Relaxed structures: LaPd2Ga3

Biaxial strain was applied to LaPd2Ga3 in the (10-10) plane. Positive strain is tensile. The atoms and the rest of the lattice relaxed, so that the only stress is the imposed one.

LaPd2Ga3 (P6/mmm), relaxed in r2SCAN (our DFT code):
{"group": "P6/mmm", "cell": {"a": 5.431, "c": 4.305}, "sites": [["Ga", "3g", 0, 0.5, 0.5], ["La", "1a", 0, 0, 0], ["Pd", "2c", "1/3", "2/3", 0]]}

LaPd2Ga3 (P6/mmm), relaxed in PBE (CP2K):
{"group": "P6/mmm", "cell": {"a": 5.508, "c": 4.329}, "sites": [["Ga", "3g", 0, 0.5, 0.5], ["La", "1a", 0, 0, 0], ["Pd", "2c", "1/3", "2/3", 0]]}

LaPd2Ga3 (P6/mmm), -1.2% biaxial strain in the (10-10) plane, relaxed in r2SCAN (our DFT code):
{"group": "Cmmm", "cell": {"a": 5.366, "b": 9.505, "c": 4.253}, "sites": [["Ga", "2c", 0, 0.5, 0.5], ["Ga", "4f", 0.25, 0.25, 0.5], ["La", "2a", 0, 0, 0], ["Pd", "4i", 0, 0.3334, 0]]}

LaPd2Ga3 (P6/mmm), -1.2% biaxial strain in the (10-10) plane, relaxed in PBEsol (our DFT code):
{"group": "Cmmm", "cell": {"a": 5.328, "b": 9.439, "c": 4.216}, "sites": [["Ga", "2c", 0, 0.5, 0.5], ["Ga", "4f", 0.25, 0.25, 0.5], ["La", "2a", 0, 0, 0], ["Pd", "4i", 0, 0.3335, 0]]}

LaPd2Ga3 (P6/mmm), -1.2% biaxial strain in the (10-10) plane, relaxed in PBE (CP2K):
{"group": "Cmmm", "cell": {"a": 5.442, "b": 9.643, "c": 4.277}, "sites": [["Ga", "2c", 0, 0.5, 0.5], ["Ga", "4f", 0.25, 0.25, 0.5], ["La", "2a", 0, 0, 0], ["Pd", "4i", 0, 0.3333, 0]]}

LaPd2Ga3 (P6/mmm), +1.2% biaxial strain in the (10-10) plane, relaxed in r2SCAN (our DFT code):
{"group": "Cmmm", "cell": {"a": 5.496, "b": 9.318, "c": 4.357}, "sites": [["Ga", "2c", 0, 0.5, 0.5], ["Ga", "4f", 0.25, 0.25, 0.5], ["La", "2a", 0, 0, 0], ["Pd", "4i", 0, 0.3333, 0]]}

LaPd2Ga3 (P6/mmm), +1.2% biaxial strain in the (10-10) plane, relaxed in PBEsol (our DFT code):
{"group": "Cmmm", "cell": {"a": 5.458, "b": 9.251, "c": 4.318}, "sites": [["Ga", "2c", 0, 0.5, 0.5], ["Ga", "4f", 0.25, 0.25, 0.5], ["La", "2a", 0, 0, 0], ["Pd", "4i", 0, 0.3333, 0]]}

LaPd2Ga3 (P6/mmm), +1.2% biaxial strain in the (10-10) plane, relaxed in PBE (CP2K):
{"group": "Cmmm", "cell": {"a": 5.574, "b": 9.445, "c": 4.381}, "sites": [["Ga", "2c", 0, 0.5, 0.5], ["Ga", "4f", 0.25, 0.25, 0.5], ["La", "2a", 0, 0, 0], ["Pd", "4i", 0, 0.3336, 0]]}

LaPd2Ga3 (P6/mmm), +2.4% biaxial strain in the (10-10) plane, relaxed in r2SCAN (our DFT code):
{"group": "Cmmm", "cell": {"a": 5.562, "b": 9.233, "c": 4.408}, "sites": [["Ga", "2c", 0, 0.5, 0.5], ["Ga", "4f", 0.25, 0.25, 0.5], ["La", "2a", 0, 0, 0], ["Pd", "4i", 0, 0.3336, 0]]}

LaPd2Ga3 (P6/mmm), +2.4% biaxial strain in the (10-10) plane, relaxed in PBEsol (our DFT code):
{"group": "Cmmm", "cell": {"a": 5.522, "b": 9.166, "c": 4.369}, "sites": [["Ga", "2c", 0, 0.5, 0.5], ["Ga", "4f", 0.25, 0.25, 0.5], ["La", "2a", 0, 0, 0], ["Pd", "4i", 0, 0.3336, 0]]}

LaPd2Ga3 (P6/mmm), +2.4% biaxial strain in the (10-10) plane, relaxed in PBE (CP2K):
{"group": "Cmmm", "cell": {"a": 5.64, "b": 9.357, "c": 4.433}, "sites": [["Ga", "2c", 0, 0.5, 0.5], ["Ga", "4f", 0.25, 0.25, 0.5], ["La", "2a", 0, 0, 0], ["Pd", "4i", 0, 0.334, 0]]}

LaPd2Ga3 (P6/mmm), +2.4% biaxial strain in the (10-10) plane, other dimensions held, relaxed in r2SCAN (our DFT code):
{"group": "Cmmm", "cell": {"a": 5.562, "b": 9.407, "c": 4.408}, "sites": [["Ga", "2c", 0, 0.5, 0.5], ["Ga", "4f", 0.25, 0.25, 0.5], ["La", "2a", 0, 0, 0], ["Pd", "4i", 0, 0.3334, 0]]}

LaPd2Ga3 (P6/mmm), +2.4% biaxial strain in the (10-10) plane, other dimensions held, relaxed in PBEsol (our DFT code):
{"group": "Cmmm", "cell": {"a": 5.522, "b": 9.341, "c": 4.369}, "sites": [["Ga", "2c", 0, 0.5, 0.5], ["Ga", "4f", 0.25, 0.25, 0.5], ["La", "2a", 0, 0, 0], ["Pd", "4i", 0, 0.3334, 0]]}

LaPd2Ga3 (P6/mmm), +2.4% biaxial strain in the (10-10) plane, other dimensions held, relaxed in PBE (CP2K):
{"group": "Cmmm", "cell": {"a": 5.64, "b": 9.54, "c": 4.433}, "sites": [["Ga", "2c", 0, 0.5, 0.5], ["Ga", "4f", 0.25, 0.25, 0.5], ["La", "2a", 0, 0, 0], ["Pd", "4i", 0, 0.3338, 0]]}
